Computed properties of HfNbTi2C4 (P4/mmm)

HfNbTi2C4 was built from HfTaTi2C4 (P4/mmm; itself made from TaC by substitution) by replacing Ta by Nb.

Method
The DFT code relaxed the cell in PBEsol, with the DFT code's soft PAW datasets, plane waves to 420 eV, Gaussian smearing of 0.1 eV. A copy was also relaxed with the machine-learned potential SevenNet-0 and r2SCAN.

Computing times, on virtual CPUs of a shared Intel Xeon (Granite Rapids) server
Method | k-points | One run
PBEsol | 11×11×4 | 37 s on 1 CPU
r2SCAN | 11×11×4 | 31 s on 1 CPU
SevenNet-0 | n/a | under 1 s on 1 CPU
One run is the wall time to compute the 8-atom cell from scratch, at fixed geometry with those k-points, plus any analysis of its bands, orbitals and charges, which differs between methods.

The formation energy's elemental references include diamond-cubic C. The resistivity is only the part that phonons cause in a perfect, ordered crystal, by the Boltzmann equation with harmonic phonons and no thermal expansion. In tests, half of 39 compounds measured 1.2 to 2 times PBEsol's, in part from their defects. A third measured more, carbides often several times as much, and a few somewhat less. Spin-orbit coupling is left out, and can matter with Hf: in tests with Ta, W, Re, Ir and Pt, leaving it out put the resistivity 4 to 36% low. The mean over directions is the inverse of the mean conductivity, and is near a polycrystal's value.

Properties
Method | Formation energy (eV/atom) | Volume per atom (Å³) | Resistivity from phonons at 300 K (mean over directions), in μΩ cm | Bulk modulus (GPa)
PBEsol | −0.857 | 10.82 | 21.1 | 273
SevenNet-0 | −0.840 | 11.19 | n/a | 272
r2SCAN | −0.968 | 11.06 | n/a | 268

It has no band gap in PBEsol, and the states at the Fermi level are mainly C p and Ti d.

Stability
At 0 K, PBEsol finds no imaginary vibration in a supercell of 144 atoms.

Structure
The crystal is tetragonal (P4/mmm). Its primitive cell in POSCAR format:
HfNbTi2C4
1.0
3.132 0 0
0 3.132 0
0 0 8.8209
C Ti Hf Nb
4 2 1 1
Direct
0 0 0.5
0.5 0.5 0.7455
0 0 0
0.5 0.5 0.2545
0 0 0.2516
0 0 0.7484
0.5 0.5 0
0.5 0.5 0.5